Orthorhombic CaZrPd2Pb from first principles

The starting structure is that of Ho2Pd2Pb (P4/mbm), with Ho replaced by equal parts of Ca and Zr in one ordered arrangement.

How was it computed?
PBEsol: plane-wave DFT (Quantum ESPRESSO), gave the structure
PET-OMAD-S: machine-learned potential, relaxed for itself

Computing times, on virtual CPUs of a shared server
Method | k-points | One run
PBEsol (Quantum ESPRESSO) | 4×4×9 | 2.2 min on 8 CPUs
rSCAN (VASP) | 4×4×9 | not given
PET-OMAD-S | n/a | under 1 s on 1 CPU
One run is the wall time to compute the 10-atom cell from scratch, at fixed geometry with those k-points, plus any analysis of its bands, orbitals and charges, which differs between methods.

The density of states is a broadened average over interpolated bands, and can be 20% or more from the value at the Fermi level itself. The k-mesh alone can make changes of about 3% in the density of states, so its trend here is hardly resolved.

What does the calculation predict?
Property | Method and value
Formation energy (eV/atom) | PBEsol gives −0.600, PET-OMAD-S gives −0.602
Volume per atom (Å³) | PBEsol gives 20.62, PET-OMAD-S gives 20.61
Bulk modulus (GPa) | PET-OMAD-S gives 85
Density of states at E_F (states/eV per atom) | PBEsol gives 0.51

It has no band gap in PBEsol.

What is known of its stability?
At 0 K, PET-OMAD-S finds it unstable, with imaginary vibration in a supercell of 20 atoms (down to 47i cm⁻¹).

Where are the atoms?
data_CaZrPd2Pb
_symmetry_space_group_name_H-M 'Cmmm'
_symmetry_Int_Tables_number 65
_cell_length_a 10.557
_cell_length_b 11.068
_cell_length_c 3.529
_cell_angle_alpha 90
_cell_angle_beta 90
_cell_angle_gamma 90
loop_
_atom_site_label
_atom_site_fract_x
_atom_site_fract_y
_atom_site_fract_z
Ca1 0 0.1711 0.5
Zr1 0.3326 0 0.5
Pd1 0 0.3799 0
Pd2 0.1375 0 0
Pb1 0.25 0.25 0